Tetragonal Mg2Tl3As3 from first principles

This crystal was modelled from Ca2In3As3 (P4mm; itself made from CaSn3 by substitution) by replacing Ca by Mg, then replacing In by Tl.

How was it computed?
Structure relaxed by PBEsol in the program GPAW. Relaxed separately: the machine-learned potential MACE-MPA-0.

Computing times, on virtual CPUs of a shared server
Method | k-points | One run
PBEsol (GPAW) | 8×8×4 | 2.3 min on 2 CPUs
r2SCAN+rVV10 (VASP) | 8×8×4 | not given
MACE-MPA-0 | n/a | under 1 s on 1 CPU
One run is the wall time to compute the 8-atom cell from scratch, at fixed geometry with those k-points, plus any analysis of its bands, orbitals and charges, which differs between methods.

The cell's proportions changed by 47% as it relaxed. A machine-learned potential finds that this structure, once disturbed, distorts and gains at least 89 meV per atom. The density of states is a broadened average over interpolated bands, and can be 20% or more from the value at the Fermi level itself. In a related crystal, the density of states at E_F still moved on a denser k-mesh.

Where are the atoms?
The crystal is tetragonal (P4mm). Its primitive cell in POSCAR format:
Mg2Tl3As3
1.0
5.0739 0 0
0 5.0739 0
0 0 7.1161
Mg As Tl
2 3 3
Direct
0 0 0.0286
0 0 0.4418
0.5 0.5 0.0786
0.5 0 0.2157
0 0.5 0.2157
0.5 0.5 0.4891
0.5 0 0.7652
0 0.5 0.7652

What does the calculation predict?
Property | PBEsol | MACE-MPA-0
Formation energy (eV/atom) | −0.029 | 0.001
Volume per atom (Å³) | 22.90 | 25.18
Density of states at E_F (states/eV per atom) | 0.37 | n/a

It has no band gap in PBEsol, and the states at the Fermi level are mainly As p and Tl p.

What is known of its stability?
At 0 K, MACE-MPA-0 finds a vibration that is very soft or unstable.